CoIr2Si6 (P-3m1)

CoIr2Si6 was derived from CoNi2Si6 (P-3m1; itself made from NiSi2 by substitution) by replacing Ni by Ir.

PBEsol: plane-wave DFT (VASP), gave the structure
MACE-MPA-0: machine-learned potential, relaxed for itself

Computing times, on virtual CPUs of a shared server
Method | k-points | One run
PBEsol (VASP) | 9×9×3 | not given
rSCAN (Quantum ESPRESSO) | 9×9×3 | 9.2 min on 2 CPUs
MACE-MPA-0 | n/a | under 1 s on 1 CPU
One run is the wall time to compute the 9-atom cell from scratch, at fixed geometry with those k-points, plus any analysis of its bands, orbitals and charges, which differs between methods.

The density of states is a broadened average over interpolated bands, and can be 20% or more from the value at the Fermi level itself. The properties listed below are for a state with no moment on Co.

{"space_group": "P-3m1 (No. 164)", "abc_angstrom": [3.919, 3.919, 9.708], "angles": [90, 90, 120], "sites": [["Si", "2d", 0.3333, 0.6667, 0.0805], ["Si", "2c", 0, 0, 0.2667], ["Si", "2d", 0.6667, 0.3333, 0.4297], ["Co", "1b", 0, 0, 0.5], ["Ir", "2d", 0.6667, 0.3333, 0.1735]]}

At 0 K, MACE-MPA-0 finds no imaginary vibration in a supercell of 36 atoms.

Method | Formation energy (eV/atom) | Volume per atom (Å³) | Bulk modulus (GPa) | Density of states at E_F (states/eV per atom)
PBEsol | −0.554 | 14.35 | n/a | 0.32
MACE-MPA-0 | −0.479 | 14.80 | 176 | n/a

It has no band gap in PBEsol.